Relaxed structures: TiSiN2O

In TiSiN2O, every N atom was replaced by P, As or Sb. Each began in the structure of TiSiN2O, and the atoms and the lattice relaxed within its symmetry.

TiSiN2O (Cc), relaxed in PBEsol (GPAW):
{"group": "Cc", "cell": {"a": 9.57, "b": 5.816, "c": 5.095, "beta": 90.14}, "sites": [["N", "4a", 0.2181, 0.1044, 0.5928], ["N", "4a", 0.2738, 0.3701, 0.1338], ["O", "4a", 0.009, 0.2026, 0.2262], ["Si", "4a", 0.1762, 0.1449, 0.2651], ["Ti", "4a", 0.323, 0.3383, 0.7748]]}

TiSiP2O (Cc), relaxed in PBE (CP2K):
{"group": "Cc", "cell": {"a": 10.815, "b": 6.715, "c": 5.401, "beta": 90.35}, "sites": [["O", "4a", 0.0121, 0.2519, 0.1914], ["P", "4a", 0.1566, 0.162, 0.6916], ["P", "4a", 0.3292, 0.3104, 0.1798], ["Si", "4a", 0.1495, 0.1651, 0.2803], ["Ti", "4a", 0.3526, 0.3296, 0.6497]]}

TiSiAs2O (Cm), relaxed in PBE (CP2K):
{"group": "Cm", "cell": {"a": 5.474, "b": 4.913, "c": 7.116, "beta": 110.72}, "sites": [["As", "2a", 0.0895, 0, 0.3607], ["As", "2a", 0.2778, 0.5, 0.6625], ["O", "2a", 0.4419, 0, 0.9839], ["Si", "2a", 0.3913, 0, 0.7372], ["Ti", "2a", 0.0423, 0.5, 0.2557]]}

TiSiSb2O (Cm), relaxed in PBE (CP2K):
{"group": "Cm", "cell": {"a": 5.98, "b": 5.295, "c": 7.5, "beta": 110.19}, "sites": [["O", "2a", 0.0491, 0, 0.01], ["Sb", "2a", 0.2269, 0.5, 0.335], ["Sb", "2a", 0.4173, 0, 0.6561], ["Si", "2a", 0.1096, 0, 0.2456], ["Ti", "2a", 0.4545, 0.5, 0.7533]]}
